Relaxed structures: EuC2

One point defect at a time was put into EuC2: Eu vacancy; O interstitial. The perfect cell has 24 atoms. Its lattice was held, and the atoms relaxed.

EuC2 (I4/mmm), spin-polarized, relaxed in PBEsol:
{"group": "I4/mmm", "cell": {"a": 3.808, "c": 6.411}, "sites": [["C", "4e", 0, 0, 0.4003], ["Eu", "2a", 0, 0, 0]]}

EuC2 (I4/mmm), spin-polarized, relaxed in r2SCAN:
{"group": "I4/mmm", "cell": {"a": 3.918, "c": 6.534}, "sites": [["C", "4e", 0, 0, 0.4032], ["Eu", "2a", 0, 0, 0]]}

A neutral Eu vacancy in EuC2 (I4/mmm), 24-atom cell, spin-polarized, relaxed in PBEsol:
23
Lattice="0 -7.6169 0 -7.6169 0 0 3.8084 -3.8084 -6.4106" pbc="T T T"
Eu -3.827 -7.622 -6.377
Eu -0.018 -3.813 -6.388
C 1.881 -9.539 -5.768
C -1.861 -9.405 -5.764
C -1.861 -5.834 -5.771
C 1.876 -5.709 -5.761
C 0.113 -7.63 -4.009
C -3.842 -7.62 -3.814
C 0.002 -3.811 -3.814
C -3.392 -3.798 -3.672
Eu -1.865 -9.497 -3.192
Eu 1.885 -9.51 -3.195
Eu -1.873 -5.734 -3.197
Eu 1.876 -5.739 -3.184
C -0.122 -7.607 -2.762
C -4.154 -3.823 -2.663
C -3.774 -7.62 -2.543
C 0.017 -3.812 -2.541
C -5.683 -5.733 -0.612
C -2.011 -5.6 -0.615
C -2.009 -2.023 -0.608
C -5.682 -1.896 -0.62
Eu -3.836 -3.814 -0.12

A neutral O interstitial in EuC2 (I4/mmm), 24-atom cell, spin-polarized, relaxed in PBEsol:
25
Lattice="0 -7.6169 0 -7.6169 0 0 3.8084 -3.8084 -6.4106" pbc="T T T"
Eu 0.004 -11.359 -6.399
Eu 0.004 -7.592 -6.402
Eu -3.805 -3.805 -6.403
Eu -3.805 -7.653 -6.178
C -1.894 -9.521 -5.759
C 1.902 -9.521 -5.759
C -1.98 -5.771 -5.762
C 1.988 -5.771 -5.762
C 0.004 -4.224 -3.949
C 0.004 -7.652 -3.835
C -3.805 -3.816 -3.84
C -3.805 -7.646 -3.737
Eu -5.658 -9.473 -3.172
Eu -1.951 -9.473 -3.172
Eu -5.675 -5.76 -3.212
Eu -1.934 -5.76 -3.212
C 0.004 -3.619 -2.836
C 0.004 -7.557 -2.559
C -3.805 -3.796 -2.559
C -3.805 -7.564 -2.463
O 0.004 -2.77 -1.907
C -5.766 -5.63 -0.626
C -1.843 -5.63 -0.626
C -5.533 -1.786 -0.587
C -2.077 -1.786 -0.587

A neutral O interstitial in EuC2 (I4/mmm), 24-atom cell, spin-polarized, relaxed in r2SCAN:
25
Lattice="0 -7.8364 0 -7.8364 0 0 3.9182 -3.9182 -6.5341" pbc="T T T"
Eu 0.004 -11.697 -6.52
Eu 0.004 -7.807 -6.52
Eu -3.914 -3.916 -6.523
Eu -3.914 -7.859 -6.309
C -1.945 -9.798 -5.888
C 1.953 -9.798 -5.888
C -2.049 -5.945 -5.887
C 2.057 -5.945 -5.887
C 0.004 -4.358 -4.007
C 0.004 -7.877 -3.886
C -3.914 -3.92 -3.889
C -3.914 -7.878 -3.796
Eu -5.841 -5.922 -3.275
Eu -1.987 -5.922 -3.275
Eu -5.822 -9.74 -3.221
Eu -2.006 -9.74 -3.221
C 0.004 -3.711 -2.932
C 0.004 -7.78 -2.623
C -3.914 -3.903 -2.622
C -3.914 -7.763 -2.537
O 0.004 -2.892 -1.982
C -5.937 -5.782 -0.616
C -1.891 -5.782 -0.616
C -5.703 -1.833 -0.572
C -2.125 -1.833 -0.572
